Crystal record: Ta3SbS10 (Pm)

Ta3SbS10 was built from Ta3NbO10 (Pm; itself made from Ta2O5 by substitution) by replacing Nb by Sb, then replacing O by S.

The geometry is from PBE (VASP, 520 eV cutoff) under symmetry constraints. Single-point runs followed with the hybrid HSE06@PBE (GPAW).

Computing times, on virtual CPUs of a shared server
Method | k-points | One run
PBE (VASP) | 5×5×2 | not given
HSE06@PBE (GPAW) | 3×3×1 | 2.6 min on 6 CPUs
One run is the wall time to compute the 14-atom cell from scratch, at fixed geometry with those k-points, plus any analysis of its bands, orbitals and charges, which differs between methods.

An atom moved by 1.6 Å as the cell relaxed, so its bonds may not be those that it was built with. The cell's proportions changed by 58% as it relaxed. A machine-learned potential finds that this structure, once disturbed, distorts and gains at least 152 meV per atom. The HSE06@PBE k-mesh misses a band edge, which was reached by a step of 0.20 eV along the PBE bands. The formation energy's elemental references include the S8 molecule.

Property | Method and value
Band gap (eV) | PBE gives 0.27, HSE06@PBE gives 0.89
Formation energy (eV/atom) | PBE gives −0.491
Volume per atom (Å³) | PBE gives 27.71

The machine-learned potential MACE-MPA-0+D3(BJ) disagrees on the volume per atom, giving 25.24 Å³.

At 0 K, the machine-learned potential MACE-MPA-0+D3(BJ) finds it unstable, with imaginary vibration at the zone centre (down to 68i cm⁻¹).

Monoclinic, Pm (No. 6), with a = 6.209 Å, b = 3.971 Å, c = 15.847 Å, β = 96.8°
S 1b (0.669, 1/2, 0.3406), 1b (0.849, 1/2, 0.1250), 1a (0.191, 0, 0.4588), 1a (0.290, 0, 0.0327), 1a (0.504, 0, 0.2309), 1b (0.216, 1/2, 0.8571), 1b (0.134, 1/2, 0.6412), 1a (0.762, 0, 0.9505), 1a (0.682, 0, 0.5751), 1a (0.527, 0, 0.7469)
Sb 1a (0.798, 0, 0.4309)
Ta 1a (0.642, 0, 0.1025), 1a (0.413, 0, 0.8936), 1a (0.322, 0, 0.6141)